Ir2Bi5O12 (C2/m)

The starting structure is a calculated one from the Alexandria database (agm005652363).

Method
The geometry is from r2SCAN (VASP, 520 eV cutoff) under symmetry constraints. Values from the machine-learned potential MACE-MPA-0 follow a separate relaxation.

Computing times, on virtual CPUs of a shared AMD EPYC server
Method | k-points | One run
r2SCAN (VASP) | 6×6×4 | not given
r2SCAN (GPAW) | 6×6×4 | 17 min on 8 CPUs
MACE-MPA-0 | n/a | under 1 s on 1 CPU
One run is the wall time to compute the 19-atom cell from scratch, at fixed geometry with those k-points, plus any analysis of its bands, orbitals and charges, which differs between methods.

The density of states is a broadened average over interpolated bands, and can be 20% or more from the value at the Fermi level itself. The k-mesh alone can make changes of about 3% in the density of states, so its trend here is hardly resolved.

Properties
Property | r2SCAN | MACE-MPA-0
Formation energy (eV/atom) | −1.148 | −1.227
Volume per atom (Å³) | 14.51 | 14.98
Bulk modulus (GPa) | n/a | 103
Density of states within 0.4 eV of E_F (states/eV per atom) | 0.30 | n/a

It has no band gap in r2SCAN, and the states at the Fermi level are mainly Ir d and O p. The hybrid HSE06 in the program VASP has no result, as it failed a test of convergence.

Stability
At 0 K, MACE-MPA-0 finds no imaginary vibration at the zone centre.

Structure
Monoclinic, C2/m (No. 12), with a = 12.689 Å, b = 6.160 Å, c = 7.364 Å, β = 106.7°
O 4i (0.0016, 0, 0.328), 4i (0.5029, 0, 0.323), 8j (0.1534, 0.247, 0.081), 8j (0.3375, 0.235, 0.416)
Ir 4h (0, 0.248, 1/2)
Bi 2a (0, 0, 0), 4i (0.3025, 0, 0.143), 4i (0.3037, 0, 0.664)